Monoclinic W3MoS6Se2 from first principles

The starting structure is that of WS2 (R3m), with 1/4 of the S replaced by Se and 1/4 of the W replaced by Mo in one ordered arrangement.

PBE+D3(BJ): plane-wave DFT (GPAW), gave the structure
HSE06: hybrid DFT (VASP), at the PBE+D3(BJ) geometry
MACE-MPA-0+D3(BJ): machine-learned potential, relaxed for itself

Computing times, on virtual CPUs of a shared server
Method | k-points | One run
PBE+D3(BJ) (GPAW) | 5×5×4 | 3.7 min on 4 CPUs
GLLB-SC (GPAW) | 5×5×4 | 5.6 min on 2 CPUs
HSE06 (VASP) | 3×3×2 | not given
MACE-MPA-0+D3(BJ) | n/a | under 1 s on 1 CPU
One run is the wall time to compute the 12-atom cell from scratch, at fixed geometry with those k-points, plus any analysis of its bands, orbitals and charges, which differs between methods.

The HSE06 k-mesh misses a band edge, which was reached by a step of 0.19 eV along the PBE+D3(BJ) bands. Spin-orbit coupling is left out of the properties listed below, though the crystal holds W. The formation energy's elemental references include the S8 molecule.

{"space_group": "Cm (No. 8)", "abc_angstrom": [11.029, 6.376, 7.155], "angles": [90, 121.01, 90], "sites": [["S", "2a", 0.5804, 0, 0.7415], ["S", "4b", 0.329, 0.2501, 0.7378], ["S", "4b", 0.4995, 0.2501, 0.2478], ["S", "2a", 0.0804, 0, 0.7416], ["Se", "2a", 0.7579, 0, 0.2744], ["Se", "2a", 0.2583, 0, 0.2741], ["Mo", "2a", 0.4966, 0, 0.9934], ["W", "2a", 0.9961, 0, 0.9932], ["W", "4b", 0.2492, 0.2508, 0.9931]]}

Property | PBE+D3(BJ) | HSE06 | MACE-MPA-0+D3(BJ)
Band gap (eV) | 0.85 | 1.41 | n/a
Formation energy (eV/atom) | −0.880 | n/a | −0.869
Volume per atom (Å³) | 17.97 | n/a | 18.51
Bulk modulus (GPa) | n/a | n/a | 66

In PBE+D3(BJ) the gap is indirect; the valence edge is mainly W d and Mo d; the conduction edge is mainly W d and Mo d.

At 0 K, MACE-MPA-0+D3(BJ) finds no imaginary vibration in a supercell of 48 atoms.